Hf3Co4Pb4 (Immm)

The starting structure is that of Hf3Ni4Ge4 (Immm), with Ni replaced by Co, and Ge replaced by Pb.

Method
VASP relaxed the atoms and the lattice in PBE, with PBE PAW potentials (Co, Hf_pv, Pb_d), a 520 eV cutoff, Gaussian smearing of 0.1 eV and 7×7×7 k-points along the computed cell's own vectors. The spins are collinear and spin–orbit coupling is left out, so no moment has an orbital part. An atom's moment is the part within a sphere round it, so the atoms' moments needn't add up to the cell's.

Computing times, on virtual CPUs of a shared server
Method | k-points | Work | Runs | Total CPU time
PBE (VASP) | 7×7×7 | 1 cell of 11 atoms, relaxed | 7 | 27 h
A total includes any relaxation, mostly from another method's geometry, and further runs for band edges, spin states, other properties or references, whose cells and meshes can differ.

A machine-learned potential finds that the relaxed structure, once disturbed, distorts and gains about 143 meV per atom or more. The PBE formation energy is against the pure elements, each relaxed by the same method, and has no fitted corrections. In a test on known compounds, such values lay typically 0.05 eV per atom from measured enthalpies, and over 0.18 in one case of ten.

Results
Net spin moment of the 11-atom cell: PBE gives 0.02 μB
Formation energy: PBE gives 0.212 eV/atom
Volume: PBE gives 18.91 Å³ per atom

In PBE the state given has no atom with a moment of 0.1 μB or more, and no gap or one of under 0.1 eV. Its spins started with sizes of 2.5 μB on Co. The crystal was first relaxed from a start with parallel spins, and two other patterns of signs were then tried at that geometry. Both ended with much the same moments as the first. An order that wasn't tried may lie lower. The relaxation kept the symmetry of the atoms and their starting spins. Any distortions of under 0.02 Å were then averaged out.

As the formation energy is positive, the crystal is unstable against its elements in this method.

Structure
The crystal is orthorhombic, Immm (No. 71), with a = 4.075 Å, b = 7.173 Å, c = 14.235 Å. These and the sites are of the conventional cell, and the computed one has 11 atoms.

Element | Site | Position | Spin moment in PBE (μB)
Co | 8l | 0, 0.2785, 0.1833 | 0.00
Hf | 4j | 1/2, 0, 0.1447 | 0.00
Hf | 2c | 0, 0, 1/2 | 0.00
Pb | 4i | 0, 0, 0.3001 | 0.00
Pb | 4g | 0, 0.2071, 0 | 0.00